Relaxed structures: V2CdCl6

In V2CdCl6, one V atom in 6 was replaced by Ti, Cr or Nb. All runs used one cell of 27 atoms, in which the atoms and the lattice relaxed.

Ti substituting for V in V2CdCl6 (C2/m), 1 in 6, spin-polarized, not the ground state, relaxed in r2SCAN+rVV10:
27
Lattice="-6.5933 5.5353 -0.4286 6.5933 5.5353 0.4286 2.4351 0 -8.2861" pbc="T T T"
Cd 2.443 0.008 -8.277
Cd 2.443 7.372 -8.277
Cl 4.231 1.851 -7.809
Cl 4.231 5.53 -7.809
Cl 4.232 9.225 -7.802
Cl -4.422 5.534 -6.076
V -2.763 3.69 -5.778
V -2.764 7.377 -5.785
Cl 2.173 3.69 -5.653
Cl 2.171 7.382 -5.648
Cl -1.11 5.533 -5.413
V 3.83 5.539 -5.356
Cl 5.479 3.69 -5.028
Cl 5.484 7.383 -4.985
Cl -3.056 3.69 -3.305
Cl -3.069 7.345 -3.318
V -1.4 5.525 -2.938
Cl 3.524 5.571 -2.889
Cl 0.262 3.69 -2.635
Cl 0.28 7.338 -2.618
Ti 5.2 3.69 -2.509
V 5.194 7.39 -2.509
Cl 6.873 5.578 -2.19
Cl -1.796 1.847 -0.482
Cl -1.796 5.533 -0.482
Cl -1.775 9.225 -0.432
Cd -0.006 3.69 0

Ti substituting for V in V2CdCl6 (C2/m), 1 in 6, spin-polarized, not the ground state, relaxed in rVV10:
27
Lattice="-6.536 5.5951 -0.5244 6.536 5.5951 0.5244 2.2976 0 -8.35" pbc="T T T"
Cd -4.228 5.603 -8.859
Cd 2.308 7.452 -8.334
Cl 4.123 1.874 -7.822
Cl 4.123 5.586 -7.822
Cl 4.126 9.325 -7.807
Cl -4.471 5.593 -6.173
V -2.815 3.73 -5.873
V -2.816 7.459 -5.886
Cl 2.064 3.73 -5.663
Cl 2.065 7.462 -5.649
Cl -1.156 5.596 -5.494
V 3.72 5.596 -5.361
Cl 5.379 3.73 -5.02
Cl 5.38 7.459 -4.97
Cl -3.087 3.73 -3.376
Cl -3.11 7.435 -3.395
V -1.428 5.593 -2.997
Cl 3.426 5.62 -2.87
Cl 0.226 3.73 -2.695
Cl 0.248 7.43 -2.678
Ti 5.116 3.73 -2.482
V 5.108 7.462 -2.473
Cl 6.784 5.625 -2.154
Cl -1.824 1.865 -0.535
Cl -1.824 5.595 -0.535
Cl -1.796 9.325 -0.5
Cd -0.009 3.73 -0.002

Cr substituting for V in V2CdCl6 (C2/m), 1 in 6, spin-polarized, not the ground state, relaxed in r2SCAN+rVV10:
27
Lattice="-6.5937 5.5512 -0.405 6.5937 5.5512 0.405 2.4613 0 -8.2371" pbc="T T T"
Cd 2.461 3.701 -8.224
Cl 4.262 9.252 -7.788
Cl 4.276 1.873 -7.744
Cl 4.276 5.528 -7.744
Cl -4.41 5.544 -6.061
V -2.754 3.701 -5.742
V -2.762 7.39 -5.708
Cl 2.184 7.409 -5.656
Cl 2.19 3.701 -5.595
Cl -1.105 5.544 -5.377
V 3.832 5.563 -5.303
Cl 5.488 7.409 -4.972
Cl 5.481 3.701 -4.889
Cl -3.055 3.701 -3.272
Cl -3.08 7.325 -3.255
V -1.399 5.538 -2.906
Cl 3.513 5.628 -2.85
Cl 0.263 3.701 -2.611
Cl 0.296 7.324 -2.632
Cr 5.198 3.701 -2.506
V 5.194 7.415 -2.501
Cl 6.89 5.629 -2.227
Cl -1.769 9.252 -0.54
Cl -1.784 1.849 -0.45
Cd -6.547 5.571 -0.445
Cl -1.784 5.553 -0.45
Cd 0.047 7.382 -0.04

Cr substituting for V in V2CdCl6 (C2/m), 1 in 6, spin-polarized, not the ground state, relaxed in rVV10:
27
Lattice="-6.5271 5.6285 -0.494 6.5271 5.6285 0.494 2.3286 0 -8.2927" pbc="T T T"
Cd 2.328 3.752 -8.274
Cl 4.152 9.381 -7.799
Cl 4.165 1.899 -7.749
Cl 4.165 5.605 -7.749
Cl -4.446 5.623 -6.157
V -2.8 3.752 -5.837
V -2.804 7.493 -5.796
Cl 2.081 7.51 -5.663
Cl 2.086 3.752 -5.592
Cl -1.145 5.617 -5.453
V 3.723 5.64 -5.302
Cl 5.382 7.516 -4.959
Cl 5.373 3.752 -4.879
Cl -3.087 3.752 -3.343
Cl -3.108 7.409 -3.321
V -1.426 5.611 -2.961
Cl 3.419 5.724 -2.827
Cl 0.231 3.752 -2.663
Cl 0.272 7.399 -2.687
Cr 5.122 3.752 -2.471
V 5.101 7.522 -2.467
Cl 6.799 5.734 -2.193
Cl -1.788 9.381 -0.576
Cl -1.81 1.877 -0.498
Cd -6.479 5.649 -0.541
Cl -1.81 5.628 -0.498
Cd 0.048 7.484 -0.047

Nb substituting for V in V2CdCl6 (C2/m), 1 in 6, spin-polarized, not the ground state, relaxed in r2SCAN+rVV10:
27
Lattice="-6.6306 5.4854 -0.3981 6.6306 5.4854 0.3981 2.4847 0 -8.2612" pbc="T T T"
Cd -4.131 5.482 -8.653
Cd 2.5 7.317 -8.255
Cd 2.477 3.657 -8.24
Cl 4.288 1.832 -7.773
Cl 4.288 5.481 -7.773
Cl 4.309 9.142 -7.782
Cl -4.388 5.495 -6.028
V -2.731 3.657 -5.73
V -2.716 7.341 -5.7
Cl 2.228 3.657 -5.603
Cl 2.242 7.305 -5.63
Cl -1.076 5.497 -5.36
V 3.914 5.458 -5.302
Cl 5.619 3.657 -5.171
Cl 5.555 7.302 -4.962
Cl -3.046 3.657 -3.262
Cl -3.176 7.231 -3.275
V -1.409 5.511 -2.899
Cl 3.455 5.568 -2.877
Nb 5.156 3.657 -2.666
Cl 0.249 3.657 -2.607
Cl 0.295 7.299 -2.631
V 5.221 7.288 -2.501
Cl 6.925 5.5 -2.233
Cl -1.795 9.142 -0.502
Cl -1.806 1.816 -0.449
Cl -1.806 5.498 -0.449

Nb substituting for V in V2CdCl6 (C2/m), 1 in 6, spin-polarized, not the ground state, relaxed in rVV10:
27
Lattice="-6.5894 5.5162 -0.4397 6.5894 5.5162 0.4397 2.4184 0 -8.2789" pbc="T T T"
Cd 2.415 3.677 -8.235
Cl 4.275 9.194 -7.769
Cl 4.251 1.837 -7.731
Cl 4.251 5.518 -7.731
Cl -4.372 5.549 -6.043
V -2.736 3.677 -5.759
V -2.679 7.432 -5.667
Cl 2.181 3.678 -5.561
Cl 2.217 7.322 -5.603
Cl -1.071 5.531 -5.375
Cl 5.649 3.678 -5.248
V 3.911 5.439 -5.227
Cl 5.518 7.34 -4.935
Cl -3.066 3.678 -3.277
Cl -3.243 7.263 -3.28
V -1.433 5.557 -2.909
Nb 5.033 3.678 -2.799
Cl 3.346 5.608 -2.84
Cl 0.258 7.374 -2.71
Cl 0.225 3.677 -2.624
V 5.156 7.314 -2.469
Cl 6.848 5.498 -2.27
Cl -1.837 9.194 -0.634
Cl -1.84 1.819 -0.46
Cl -1.84 5.536 -0.46
Cd 0.012 7.368 -0.004
Cd 0.012 11.02 -0.004
